Crystal record: In6Ga2Se5S3 (Pm)

The starting structure is that of InSe (P6_3/mmc), with 3/8 of the Se replaced by S and 1/4 of the In replaced by Ga in one ordered arrangement.

Method
PBE+D3(BJ): plane-wave DFT (GPAW), gave the structure
PET-OMat-S+D3(BJ): machine-learned potential, relaxed for itself

Computing times, on virtual CPUs of a shared server
Method | k-points | One run
PBE+D3(BJ) (GPAW) | 4×6×2 | 2.2 min on 8 CPUs
r2SCAN (VASP) | 4×6×2 | not given
PBE0 (VASP) | 2×4×1 | not given
PET-OMat-S+D3(BJ) | n/a | under 1 s on 1 CPU
One run is the wall time to compute the 16-atom cell from scratch, at fixed geometry with those k-points, plus any analysis of its bands, orbitals and charges, which differs between methods.

The formation energy's elemental references include the S8 molecule.

Properties
Method | Formation energy (eV/atom) | Bulk modulus (GPa)
PBE+D3(BJ) | −0.538 | n/a
PET-OMat-S+D3(BJ) | −0.534 | 29

Stability
At 0 K, PET-OMat-S+D3(BJ) finds no imaginary vibration in a supercell of 64 atoms.

Structure
The crystal is monoclinic (Pm). Its primitive cell in POSCAR format:
In6Ga2Se5S3
1.0
6.7546 0 0.0358
0 3.8912 0
0.0879 0 16.3966
S Ga Se In
3 2 5 6
Direct
0.3278 0.5 0.6022
0.1648 0 0.3998
0.6506 0.5 0.0971
0.1727 0 0.6627
0.3389 0.5 0.1654
0.1807 0 0.0947
0.3259 0.5 0.909
0.8567 0 0.5864
0.652 0.5 0.4158
0.8408 0 0.9144
0.3284 0.5 0.3262
0.1668 0 0.8234
0.8282 0 0.3355
0.6697 0.5 0.8347
0.6722 0.5 0.6662
0.8237 0 0.1666